Zr4GaSiC2 (P-6m2)

This crystal was derived from Zr4GaSnC2 (P-6m2) by replacing Sn by Si.

How was it computed?
Structure relaxed by PBEsol in our DFT code. Relaxed separately: the machine-learned potential PET-OMAD-S and r2SCAN (our DFT code).

Computing times, on virtual CPUs of a shared AMD EPYC server
Method | k-points | One run
PBEsol (our DFT code) | 14×14×3 | 35 s on 1 CPU
r2SCAN (our DFT code) | 14×14×3 | 54 s on 1 CPU
HSE03 (our DFT code) | 11×11×3 | 59 s on 6 CPUs
HSE06 (our DFT code) | 11×11×3 | 54 s on 6 CPUs
PET-OMAD-S | n/a | under 1 s on 1 CPU
One run is the wall time to compute the 8-atom cell from scratch, at fixed geometry with those k-points, plus any analysis of its bands, orbitals and charges, which differs between methods.

The formation energy's elemental references include diamond-cubic C. The density of states is a broadened average over interpolated bands, and can be 20% or more from the value at the Fermi level itself.

Where are the atoms?
data_Zr4GaSiC2
_symmetry_space_group_name_H-M 'P-6m2'
_symmetry_Int_Tables_number 187
_cell_length_a 3.295
_cell_length_b 3.295
_cell_length_c 13.781
_cell_angle_alpha 90
_cell_angle_beta 90
_cell_angle_gamma 120
loop_
_atom_site_label
_atom_site_fract_x
_atom_site_fract_y
_atom_site_fract_z
C1 0.3333 0.6667 0.2541
Ga1 0.6667 0.3333 0
Zr1 0.6667 0.3333 0.3472
Zr2 0 0 0.1635
Si1 0 0 0.5

What does the calculation predict?
Property | PBEsol | PET-OMAD-S | r2SCAN
Formation energy (eV/atom) | −0.831 | −0.834 | −0.870
Volume per atom (Å³) | 16.19 | 16.16 | 16.61
Bulk modulus (GPa) | 148 | 133 | n/a
Density of states at E_F (states/eV per atom) | 0.35 | n/a | 0.35
Shear modulus (GPa) | 98 | 85 | n/a
Debye temperature from elasticity (K) | 517 | 481 | n/a
Highest phonon at Γ (cm⁻¹) | 573 | 577 | n/a

It has no band gap in PBEsol, and the states at the Fermi level are mainly Zr d. It has none in HSE03 or HSE06 either.

What is known of its stability?
At 0 K, PBEsol in the program VASP finds no imaginary vibration at the zone centre.